Relaxed structures: Hf2CSi

In Hf2CSi, every Si atom was replaced by Al, Ge or Ta. Each began in the structure of Hf2CSi, and the atoms and the lattice relaxed within its symmetry.

Hf2CSi (Imm2), relaxed in WC (SIESTA):
{"group": "Imm2", "cell": {"a": 3.099, "b": 7.501, "c": 4.944}, "sites": [["C", "2b", 0, 0.5, 0.2743], ["Hf", "4d", 0, 0.1957, 0.0101], ["Si", "2a", 0, 0, 0.5025]]}

Hf2CAl (Imm2), relaxed in PBEsol (VASP):
{"group": "Imm2", "cell": {"a": 3.126, "b": 7.73, "c": 5.036}, "sites": [["Al", "2a", 0, 0, 0.5054], ["C", "2b", 0, 0.5, 0.2915], ["Hf", "4d", 0, 0.1883, 0]]}

Hf2CAl (Imm2), relaxed in WC (SIESTA):
{"group": "Imm2", "cell": {"a": 3.133, "b": 7.751, "c": 5.047}, "sites": [["Al", "2b", 0, 0.5, 0.5032], ["C", "2a", 0, 0, 0.2936], ["Hf", "4d", 0, 0.312, 0.0001]]}

Hf2CGe (Imm2), relaxed in PBEsol (VASP):
{"group": "Imm2", "cell": {"a": 3.164, "b": 7.537, "c": 5.019}, "sites": [["C", "2b", 0, 0.5, 0.3122], ["Ge", "2a", 0, 0, 0.4851], ["Hf", "4d", 0, 0.1951, 0.9998]]}

Hf2CTa (Imm2), unstable to distortion according to a learned potential, relaxed in PBEsol (VASP):
{"group": "Imm2", "cell": {"a": 3.04, "b": 8.071, "c": 5.268}, "sites": [["C", "2a", 0, 0, 0.2866], ["Hf", "4d", 0, 0.3188, 0.008], ["Ta", "2b", 0, 0.5, 0.4944]]}

Hf2CTa (Imm2), unstable to distortion according to a learned potential, relaxed in WC (SIESTA):
{"group": "Imm2", "cell": {"a": 3.04, "b": 8.102, "c": 5.269}, "sites": [["C", "2b", 0, 0.5, 0.2862], ["Hf", "4d", 0, 0.181, 0.0085], ["Ta", "2a", 0, 0, 0.4938]]}

Hf2CGe (Imm2), held on the lattice of Hf2CSi, relaxed in r2SCAN (VASP):
{"group": "Imm2", "cell": {"a": 3.106, "b": 7.55, "c": 4.954}, "sites": [["C", "2b", 0, 0.5, 0.3035], ["Ge", "2a", 0, 0, 0.4869], ["Hf", "4d", 0, 0.1949, 0.0033]]}

Hf2CGe (Imm2), held on the lattice of Hf2CSi, relaxed in PBEsol (VASP):
{"group": "Imm2", "cell": {"a": 3.091, "b": 7.484, "c": 4.933}, "sites": [["C", "2a", 0, 0, 0.3036], ["Ge", "2b", 0, 0.5, 0.4868], ["Hf", "4d", 0, 0.3048, 0.0033]]}

Hf2CGe (Imm2), held on the lattice of Hf2CSi, relaxed in WC (SIESTA):
{"group": "Imm2", "cell": {"a": 3.099, "b": 7.501, "c": 4.944}, "sites": [["C", "2a", 0, 0, 0.3132], ["Ge", "2b", 0, 0.5, 0.4809], ["Hf", "4d", 0, 0.3049, 0.0015]]}
